Relaxed structures: LiSbS2

Films of LiSbS2 with (001) faces were cut to different thicknesses. Each has the bulk's composition, and bare surfaces. Indices refer to the conventional cell of the ordered crystal (C2/c). On the tetragonal axes of the simpler crystal in which S and Sb aren't told apart, (001) is of the type {001}. The in-plane lattice was held at the bulk's, and all atoms relaxed.

The (001) surface of LiSbS2 (C2/c), 5.5 Å film, relaxed in PBEsol (VASP):
8
Lattice="5.3687 0.0017 0 -0.0056 5.3687 0 0 0 15.7345" pbc="T T F"
S 2.681 4.059 6.406
Sb 2.686 1.085 6.485
S 0.001 1.377 6.771
Li -0.002 4.029 6.869
Li 2.681 4.029 8.866
S 2.685 1.312 8.964
Sb 0 1.604 9.25
S -0.002 3.998 9.329

The (001) surface of LiSbS2 (C2/c), 8.2 Å film, relaxed in PBEsol (VASP):
12
Lattice="5.3687 0.0017 0 -0.0056 5.3687 0 0 0 18.467" pbc="T T F"
Sb 2.717 1.096 6.604
S 5.274 1.34 6.582
S 2.655 4.072 6.631
Li -0.002 3.978 6.653
S 2.578 1.414 9.12
Sb 5.348 1.369 9.233
Li 2.657 4.056 9.233
S 5.299 4.138 9.346
Li 2.737 1.347 11.814
S 2.641 4.058 11.836
S 0.008 1.441 11.885
Sb 0.248 3.998 11.863

The (001) surface of LiSbS2 (C2/c), 10.9 Å film, relaxed in PBEsol (VASP):
16
Lattice="5.3687 0.0017 0 -0.0056 5.3687 0 0 0 21.1994" pbc="T T F"
S 2.666 4.029 6.381
Sb 2.676 1.057 6.515
S 5.348 1.359 6.553
Li 5.35 3.97 6.647
Li 2.668 3.958 8.845
S 2.664 1.259 9.024
Sb 5.359 1.44 9.12
S 5.351 3.92 9.204
S 0.019 1.458 11.995
Sb 0.011 3.938 12.079
S 2.707 4.119 12.176
Li 2.702 1.419 12.355
Li 0.021 1.408 14.552
S 0.022 4.019 14.646
Sb 2.695 4.32 14.685
S 2.704 1.349 14.819
